Relaxed structures: Sn3Ge3Si4

In Sn3Ge3Si4, a fraction x of the Sn atoms was replaced by Pb. Every composition used one cell of 20 atoms with 6 of these sites, and the atoms and the lattice relaxed.

Pb3Ge3Si4 (Cm), relaxed in PBE (VASP):
{"group": "Cm", "cell": {"a": 7.379, "b": 4.301, "c": 17.578, "beta": 97.73}, "sites": [["Ge", "2a", 0.004, 0.5, 0.5112], ["Ge", "2a", 0.3003, 0, 0.9009], ["Ge", "2a", 0.4563, 0, 0.368], ["Pb", "2a", 0.1017, 0, 0.3062], ["Pb", "2a", 0.1983, 0.5, 0.0956], ["Pb", "2a", 0.2468, 0, 0.7411], ["Si", "2a", 0.0508, 0, 0.1518], ["Si", "2a", 0.1468, 0.5, 0.9393], ["Si", "2a", 0.3505, 0.5, 0.5505], ["Si", "2a", 0.3945, 0.5, 0.6854]]}
